Relaxed structures: IrPtNi3Al5

In IrPtNi3Al5, every Ni atom was replaced by Co, Cu or Ag. Each began in the structure of IrPtNi3Al5, and the atoms and the lattice relaxed within its symmetry.

IrPtNi3Al5 (P4mm), relaxed in BEEF-vdW (VASP):
{"group": "P4mm", "cell": {"a": 2.946, "c": 15.045}, "sites": [["Al", "1b", 0.5, 0.5, 0.1058], ["Al", "1b", 0.5, 0.5, 0.3156], ["Al", "1b", 0.5, 0.5, 0.5044], ["Al", "1b", 0.5, 0.5, 0.6931], ["Al", "1b", 0.5, 0.5, 0.8812], ["Ir", "1a", 0, 0, 0.2103], ["Ni", "1a", 0, 0, 0.4105], ["Ni", "1a", 0, 0, 0.5984], ["Ni", "1a", 0, 0, 0.7874], ["Pt", "1a", 0, 0, 0.9935]]}

IrPtCo3Al5 (P4mm), relaxed in PBEsol (VASP):
{"group": "P4mm", "cell": {"a": 2.843, "c": 15.272}, "sites": [["Al", "1b", 0.5, 0.5, 0.1086], ["Al", "1b", 0.5, 0.5, 0.3199], ["Al", "1b", 0.5, 0.5, 0.5051], ["Al", "1b", 0.5, 0.5, 0.6903], ["Al", "1b", 0.5, 0.5, 0.8764], ["Co", "1a", 0, 0, 0.4131], ["Co", "1a", 0, 0, 0.5976], ["Co", "1a", 0, 0, 0.7835], ["Ir", "1a", 0, 0, 0.2149], ["Pt", "1a", 0, 0, 0.9908]]}

IrPtCo3Al5 (P4mm), relaxed in BEEF-vdW (VASP):
{"group": "P4mm", "cell": {"a": 2.877, "c": 15.423}, "sites": [["Al", "1b", 0.5, 0.5, 0.109], ["Al", "1b", 0.5, 0.5, 0.3196], ["Al", "1b", 0.5, 0.5, 0.5049], ["Al", "1b", 0.5, 0.5, 0.6902], ["Al", "1b", 0.5, 0.5, 0.8765], ["Co", "1a", 0, 0, 0.4128], ["Co", "1a", 0, 0, 0.5974], ["Co", "1a", 0, 0, 0.7836], ["Ir", "1a", 0, 0, 0.2148], ["Pt", "1a", 0, 0, 0.9912]]}

IrPtCu3Al5 (P4mm), unstable to distortion according to a learned potential, relaxed in PBEsol (VASP):
{"group": "P4mm", "cell": {"a": 3.047, "c": 14.382}, "sites": [["Al", "1b", 0.5, 0.5, 0.1024], ["Al", "1b", 0.5, 0.5, 0.3051], ["Al", "1b", 0.5, 0.5, 0.5004], ["Al", "1b", 0.5, 0.5, 0.6983], ["Al", "1b", 0.5, 0.5, 0.8942], ["Cu", "1a", 0, 0, 0.4055], ["Cu", "1a", 0, 0, 0.5999], ["Cu", "1a", 0, 0, 0.7925], ["Ir", "1a", 0, 0, 0.2056], ["Pt", "1a", 0, 0, 0.9961]]}

IrPtCu3Al5 (P4mm), unstable to distortion according to a learned potential, relaxed in BEEF-vdW (VASP):
{"group": "P4mm", "cell": {"a": 3.098, "c": 14.473}, "sites": [["Al", "1b", 0.5, 0.5, 0.1027], ["Al", "1b", 0.5, 0.5, 0.3043], ["Al", "1b", 0.5, 0.5, 0.5002], ["Al", "1b", 0.5, 0.5, 0.6984], ["Al", "1b", 0.5, 0.5, 0.8948], ["Cu", "1a", 0, 0, 0.4052], ["Cu", "1a", 0, 0, 0.5999], ["Cu", "1a", 0, 0, 0.7928], ["Ir", "1a", 0, 0, 0.2056], ["Pt", "1a", 0, 0, 0.9961]]}

IrPtAg3Al5 (P4mm), relaxed in PBEsol (VASP):
{"group": "P4mm", "cell": {"a": 2.88, "c": 18.404}, "sites": [["Ag", "1a", 0, 0, 0.386], ["Ag", "1a", 0, 0, 0.5992], ["Ag", "1a", 0, 0, 0.8128], ["Al", "1b", 0.5, 0.5, 0.1047], ["Al", "1b", 0.5, 0.5, 0.2786], ["Al", "1b", 0.5, 0.5, 0.4925], ["Al", "1b", 0.5, 0.5, 0.7064], ["Al", "1b", 0.5, 0.5, 0.9175], ["Ir", "1a", 0, 0, 0.1919], ["Pt", "1a", 0, 0, 0.0105]]}

IrPtAg3Al5 (P4mm), relaxed in BEEF-vdW (VASP):
{"group": "P4mm", "cell": {"a": 2.925, "c": 18.849}, "sites": [["Ag", "1a", 0, 0, 0.3828], ["Ag", "1a", 0, 0, 0.5993], ["Ag", "1a", 0, 0, 0.816], ["Al", "1b", 0.5, 0.5, 0.1045], ["Al", "1b", 0.5, 0.5, 0.2747], ["Al", "1b", 0.5, 0.5, 0.4913], ["Al", "1b", 0.5, 0.5, 0.7077], ["Al", "1b", 0.5, 0.5, 0.9213], ["Ir", "1a", 0, 0, 0.1898], ["Pt", "1a", 0, 0, 0.0126]]}

IrPtAg3Al5 (P4mm), held on the lattice of IrPtNi3Al5, relaxed in r2SCAN (VASP):
{"group": "P4mm", "cell": {"a": 2.912, "c": 14.893}, "sites": [["Ag", "1a", 0, 0, 0.3962], ["Ag", "1a", 0, 0, 0.5997], ["Ag", "1a", 0, 0, 0.8027], ["Al", "1b", 0.5, 0.5, 0.1016], ["Al", "1b", 0.5, 0.5, 0.2914], ["Al", "1b", 0.5, 0.5, 0.4966], ["Al", "1b", 0.5, 0.5, 0.7024], ["Al", "1b", 0.5, 0.5, 0.9082], ["Ir", "1a", 0, 0, 0.1988], ["Pt", "1a", 0, 0, 0.0024]]}

IrPtAg3Al5 (P4mm), held on the lattice of IrPtNi3Al5, relaxed in PBEsol (VASP):
{"group": "P4mm", "cell": {"a": 2.908, "c": 14.906}, "sites": [["Ag", "1a", 0, 0, 0.3962], ["Ag", "1a", 0, 0, 0.5997], ["Ag", "1a", 0, 0, 0.8026], ["Al", "1b", 0.5, 0.5, 0.1017], ["Al", "1b", 0.5, 0.5, 0.2919], ["Al", "1b", 0.5, 0.5, 0.4966], ["Al", "1b", 0.5, 0.5, 0.7022], ["Al", "1b", 0.5, 0.5, 0.9077], ["Ir", "1a", 0, 0, 0.1989], ["Pt", "1a", 0, 0, 0.0025]]}

IrPtAg3Al5 (P4mm), held on the lattice of IrPtNi3Al5, relaxed in BEEF-vdW (VASP):
{"group": "P4mm", "cell": {"a": 2.947, "c": 15.043}, "sites": [["Ag", "1a", 0, 0, 0.3954], ["Ag", "1a", 0, 0, 0.5997], ["Ag", "1a", 0, 0, 0.8035], ["Al", "1b", 0.5, 0.5, 0.1019], ["Al", "1b", 0.5, 0.5, 0.2902], ["Al", "1b", 0.5, 0.5, 0.4961], ["Al", "1b", 0.5, 0.5, 0.7027], ["Al", "1b", 0.5, 0.5, 0.9092], ["Ir", "1a", 0, 0, 0.1984], ["Pt", "1a", 0, 0, 0.0028]]}
